Relaxed structures: Cs2PdNiH6

In Cs2PdNiH6, a fraction x of the Pd atoms was replaced by Pt. Every composition used one cell of 20 atoms with 2 of these sites, and the atoms and the lattice relaxed.

Cs4PdPtNi2H12 (C2/m), relaxed in PBEsol:
{"group": "C2/m", "cell": {"a": 14.585, "b": 6.178, "c": 9.916, "beta": 132.81}, "sites": [["Cs", "4i", 0.1654, 0.5, 0.2944], ["Cs", "4i", 0.1679, 0.5, 0.7977], ["H", "4i", 0.1123, 0, 0.2487], ["H", "4i", 0.1124, 0, 0.743], ["H", "8j", 0.0561, 0.1683, 0.9195], ["H", "8j", 0.0563, 0.1687, 0.4258], ["Ni", "4i", 0, 0, 0.2495], ["Pd", "2a", 0, 0, 0], ["Pt", "2c", 0, 0, 0.5]]}

Cs2PtNiH6 (P-3m1), relaxed in r2SCAN:
{"group": "P-3m1", "cell": {"a": 6.277, "c": 4.985}, "sites": [["Cs", "2d", "1/3", "2/3", 0.764], ["H", "6i", 0.1118, 0.2236, 0.2493], ["Ni", "1a", 0, 0, 0], ["Pt", "1b", 0, 0, 0.5]]}

Cs2PtNiH6 (P-3m1), relaxed in PBEsol:
{"group": "P-3m1", "cell": {"a": 6.186, "c": 4.969}, "sites": [["Cs", "2d", "1/3", "2/3", 0.2347], ["H", "6i", 0.1132, 0.2265, 0.7529], ["Ni", "1a", 0, 0, 0], ["Pt", "1b", 0, 0, 0.5]]}
